Crystal record: In5Al2N3As4 (R3m)

The starting structure is that of InAs (F-43m), with 2/7 of the In replaced by Al and 3/7 of the As replaced by N in one ordered arrangement.

How was it computed?
r2SCAN: meta-GGA DFT (our DFT code), gave the structure
PBEsol: plane-wave DFT (our DFT code), relaxed for itself
PET-OMat-S: machine-learned potential, relaxed for itself
HSE06: hybrid DFT (our DFT code), relaxed for itself

Computing times, on virtual CPUs of a shared AMD EPYC server
Method | k-points | One run
r2SCAN (our DFT code) | 9×9×9 | 1.8 min on 4 CPUs
r2SCAN (VASP) | 9×9×9 | not given
PBEsol (our DFT code) | 9×9×9 | 1.9 min on 2 CPUs
v2-sregTM (VASP) | 9×9×9 | not given
r2SCAN+D4 (our DFT code) | 9×9×9 | 2.1 min on 2 CPUs
HSE06 (our DFT code) | 9×9×9 | 3.1 min on 16 CPUs
PET-OMat-S | n/a | under 1 s on 1 CPU
One run is the wall time to compute the 14-atom cell from scratch, at fixed geometry with those k-points, plus any analysis of its bands, orbitals and charges, which differs between methods.

HSE06 tends to make a metal's bands too wide and its moments too large, so a GGA is often nearer to measurement. The density of states is a broadened average over interpolated bands, and can be 20% or more from the value at the Fermi level itself.

What does the calculation predict?
Property | Method and value
Formation energy (eV/atom) | r2SCAN gives −0.155, PBEsol gives −0.015, PET-OMat-S gives −0.032, HSE06 gives −0.058
Bulk modulus (GPa) | PET-OMat-S gives 71
Density of states within 0.4 eV of E_F (states/eV per atom) | r2SCAN gives 0.07, PBEsol gives 0.09, HSE06 gives 0.06

What is known of its stability?
At 0 K, PET-OMat-S finds no imaginary vibration in a supercell of 56 atoms.

Where are the atoms?
The crystal is trigonal, R3m (No. 160, hexagonal axes), with a = 3.878 Å, c = 67.449 Å. Its sites are N 3a (0, 0, 0.9927), 3a (0, 0, 0.2853), 3a (0, 0, 0.5782); Al 3a (0, 0, 0.1842), 3a (0, 0, 0.7451); As 3a (0, 0, 0.8637), 3a (0, 0, 0.1479), 3a (0, 0, 0.4249), 3a (0, 0, 0.7092); In 3a (0, 0, 0.3173), 3a (0, 0, 0.6103), 3a (0, 0, 0.9031), 3a (0, 0, 0.4636), 3a (0, 0, 0.0245).